Relaxed structures: Hf3SnS8

Biaxial strain was applied to Hf3SnS8 in the (0001) plane. Positive strain is tensile. The atoms and the rest of the lattice relaxed, so that the only stress is the imposed one.

Hf3SnS8 (P-3m1), relaxed in PBE+D3(BJ) (VASP):
{"group": "P-3m1", "cell": {"a": 3.615, "c": 23.094}, "sites": [["Hf", "1b", 0, 0, 0.5], ["Hf", "2c", 0, 0, 0.2512], ["S", "2d", "1/3", "2/3", 0.0647], ["S", "2d", "1/3", "2/3", 0.3138], ["S", "2d", "1/3", "2/3", 0.5626], ["S", "2d", "1/3", "2/3", 0.8115], ["Sn", "1a", 0, 0, 0]]}

Hf3SnS8 (P-3m1), +1% biaxial strain in the (0001) plane, relaxed in PBE+D3(BJ) (VASP):
{"group": "P-3m1", "cell": {"a": 3.651, "c": 22.984}, "sites": [["Hf", "1b", 0, 0, 0.5], ["Hf", "2c", 0, 0, 0.251], ["S", "2d", "1/3", "2/3", 0.0645], ["S", "2d", "1/3", "2/3", 0.3132], ["S", "2d", "1/3", "2/3", 0.5622], ["S", "2d", "1/3", "2/3", 0.8112], ["Sn", "1a", 0, 0, 0]]}

Hf3SnS8 (P-3m1), +2% biaxial strain in the (0001) plane, relaxed in PBE+D3(BJ) (VASP):
{"group": "P-3m1", "cell": {"a": 3.687, "c": 22.868}, "sites": [["Hf", "1b", 0, 0, 0.5], ["Hf", "2c", 0, 0, 0.2509], ["S", "2d", "1/3", "2/3", 0.0643], ["S", "2d", "1/3", "2/3", 0.3126], ["S", "2d", "1/3", "2/3", 0.5618], ["S", "2d", "1/3", "2/3", 0.811], ["Sn", "1a", 0, 0, 0]]}

Hf3SnS8 (P-3m1), +3% biaxial strain in the (0001) plane, relaxed in PBE+D3(BJ) (VASP):
{"group": "P-3m1", "cell": {"a": 3.723, "c": 22.744}, "sites": [["Hf", "1b", 0, 0, 0.5], ["Hf", "2c", 0, 0, 0.2507], ["S", "2d", "1/3", "2/3", 0.0641], ["S", "2d", "1/3", "2/3", 0.312], ["S", "2d", "1/3", "2/3", 0.5614], ["S", "2d", "1/3", "2/3", 0.8107], ["Sn", "1a", 0, 0, 0]]}

Hf3SnS8 (P-3m1), +3% biaxial strain in the (0001) plane, other dimensions held, relaxed in PBE+D3(BJ) (VASP):
{"group": "P-3m1", "cell": {"a": 3.723, "c": 23.094}, "sites": [["Hf", "1b", 0, 0, 0.5], ["Hf", "2c", 0, 0, 0.2508], ["S", "2d", "1/3", "2/3", 0.0632], ["S", "2d", "1/3", "2/3", 0.3113], ["S", "2d", "1/3", "2/3", 0.5606], ["S", "2d", "1/3", "2/3", 0.8098], ["Sn", "1a", 0, 0, 0]]}
